Relaxed structures: MnNi3

One point defect at a time was put into MnNi3: Ni-on-Mn antisite; Mn-on-Ni antisite (site 2 of 2). The perfect cell has 32 atoms. Its lattice was held, and the atoms relaxed.

MnNi3 (I4/mmm), spin-polarized, not the ground state, relaxed in r2SCAN (VASP):
{"group": "I4/mmm", "cell": {"a": 3.574, "c": 7.05}, "sites": [["Mn", "2a", 0, 0, 0], ["Ni", "2b", 0, 0, 0.5], ["Ni", "4d", 0, 0.5, 0.25]]}

A neutral Ni-on-Mn antisite in MnNi3 (I4/mmm), 32-atom cell, spin-polarized, not the ground state, relaxed in r2SCAN (VASP):
{"group": "P4/mmm", "cell": {"a": 7.149, "c": 7.05}, "sites": [["Mn", "1c", 0.5, 0.5, 0], ["Mn", "2f", 0, 0.5, 0], ["Mn", "4k", 0.2498, 0.2498, 0.5], ["Ni", "1a", 0, 0, 0], ["Ni", "1b", 0, 0, 0.5], ["Ni", "1d", 0.5, 0.5, 0.5], ["Ni", "2e", 0, 0.5, 0.5], ["Ni", "4j", 0.2469, 0.2469, 0], ["Ni", "8s", 0, 0.2455, 0.2466], ["Ni", "8t", 0.2496, 0.5, 0.2495]]}

A neutral Ni-on-Mn antisite in MnNi3 (I4/mmm), 32-atom cell, spin-polarized, not the ground state, relaxed in PBEsol (VASP):
{"group": "P4/mmm", "cell": {"a": 6.982, "c": 6.99}, "sites": [["Mn", "1c", 0.5, 0.5, 0], ["Mn", "2f", 0, 0.5, 0], ["Mn", "4k", 0.2499, 0.2499, 0.5], ["Ni", "1a", 0, 0, 0], ["Ni", "1b", 0, 0, 0.5], ["Ni", "1d", 0.5, 0.5, 0.5], ["Ni", "2e", 0, 0.5, 0.5], ["Ni", "4j", 0.2495, 0.2495, 0], ["Ni", "8s", 0, 0.2482, 0.2487], ["Ni", "8t", 0.2499, 0.5, 0.2494]]}

A neutral Mn-on-Ni antisite (site 2 of 2) in MnNi3 (I4/mmm), 32-atom cell, spin-polarized, not the ground state, relaxed in r2SCAN (VASP) (doubtful: the run may have ended in a false, metastable or unconverged electronic or spin state):
{"group": "P-4m2", "cell": {"a": 7.149, "c": 7.05}, "sites": [["Mn", "1b", 0.5, 0.5, 0], ["Mn", "4j", 0, 0.2508, 0.7504], ["Mn", "4k", 0.24, 0.5, 0.2582], ["Ni", "1a", 0, 0, 0], ["Ni", "1c", 0.5, 0.5, 0.5], ["Ni", "1d", 0, 0, 0.5], ["Ni", "2g", 0, 0.5, 0.5025], ["Ni", "2g", 0, 0.5, 0.9966], ["Ni", "4h", 0.2487, 0.2487, 0], ["Ni", "4i", 0.2479, 0.2479, 0.5], ["Ni", "4j", 0, 0.2471, 0.2491], ["Ni", "4k", 0.2539, 0.5, 0.7469]]}

A neutral Mn-on-Ni antisite (site 2 of 2) in MnNi3 (I4/mmm), 32-atom cell, spin-polarized, not the ground state, relaxed in PBEsol (VASP) (doubtful):
{"group": "P-4m2", "cell": {"a": 6.982, "c": 6.99}, "sites": [["Mn", "1b", 0.5, 0.5, 0], ["Mn", "4j", 0, 0.2498, 0.7496], ["Mn", "4k", 0.2504, 0.5, 0.2503], ["Ni", "1a", 0, 0, 0], ["Ni", "1c", 0.5, 0.5, 0.5], ["Ni", "1d", 0, 0, 0.5], ["Ni", "2g", 0, 0.5, 0.5011], ["Ni", "2g", 0, 0.5, 0.9998], ["Ni", "4h", 0.2492, 0.2492, 0], ["Ni", "4i", 0.2501, 0.2501, 0.5], ["Ni", "4j", 0, 0.2507, 0.2502], ["Ni", "4k", 0.2494, 0.5, 0.7497]]}
